Relaxed structures: TiTaAl4

Biaxial strain was applied to TiTaAl4 in the (010) plane. Positive strain is tensile. Indices refer to the conventional cell of the ordered crystal (Amm2). The atoms and the rest of the lattice relaxed, so that the only stress is the imposed one.

TiTaAl4 (Amm2), -2% biaxial strain in the (010) plane, relaxed in PBE:
{"group": "Amm2", "cell": {"a": 3.922, "b": 3.987, "c": 12.004}, "sites": [["Al", "2a", 0, 0, 0.4987], ["Al", "2b", 0.5, 0, 0.3284], ["Al", "2b", 0.5, 0, 0.6748], ["Al", "2b", 0.5, 0, 0.9979], ["Ta", "2a", 0, 0, 0.1554], ["Ti", "2a", 0, 0, 0.8449]]}

TiTaAl4 (Amm2), -1% biaxial strain in the (010) plane, relaxed in PBE:
{"group": "Amm2", "cell": {"a": 3.962, "b": 3.959, "c": 12.126}, "sites": [["Al", "2a", 0, 0, 0.5013], ["Al", "2b", 0.5, 0, 0.0019], ["Al", "2b", 0.5, 0, 0.3252], ["Al", "2b", 0.5, 0, 0.6718], ["Ta", "2a", 0, 0, 0.8447], ["Ti", "2a", 0, 0, 0.1551]]}

TiTaAl4 (Amm2), +1% biaxial strain in the (010) plane, relaxed in PBE:
{"group": "Amm2", "cell": {"a": 4.042, "b": 3.902, "c": 12.371}, "sites": [["Al", "2a", 0, 0, 0.5013], ["Al", "2b", 0.5, 0, 0.0013], ["Al", "2b", 0.5, 0, 0.3251], ["Al", "2b", 0.5, 0, 0.6721], ["Ta", "2a", 0, 0, 0.8448], ["Ti", "2a", 0, 0, 0.1554]]}

TiTaAl4 (Amm2), +2% biaxial strain in the (010) plane, relaxed in PBE:
{"group": "Amm2", "cell": {"a": 4.082, "b": 3.872, "c": 12.493}, "sites": [["Al", "2a", 0, 0, 0.5012], ["Al", "2b", 0.5, 0, 0.001], ["Al", "2b", 0.5, 0, 0.325], ["Al", "2b", 0.5, 0, 0.6723], ["Ta", "2a", 0, 0, 0.8448], ["Ti", "2a", 0, 0, 0.1557]]}

TiTaAl4 (Amm2), +2% biaxial strain in the (010) plane, other dimensions held, relaxed in PBE:
{"group": "Amm2", "cell": {"a": 4.082, "b": 3.93, "c": 12.493}, "sites": [["Al", "2a", 0, 0, 0.5011], ["Al", "2b", 0.5, 0, 0.0011], ["Al", "2b", 0.5, 0, 0.3247], ["Al", "2b", 0.5, 0, 0.6727], ["Ta", "2a", 0, 0, 0.8452], ["Ti", "2a", 0, 0, 0.1553]]}
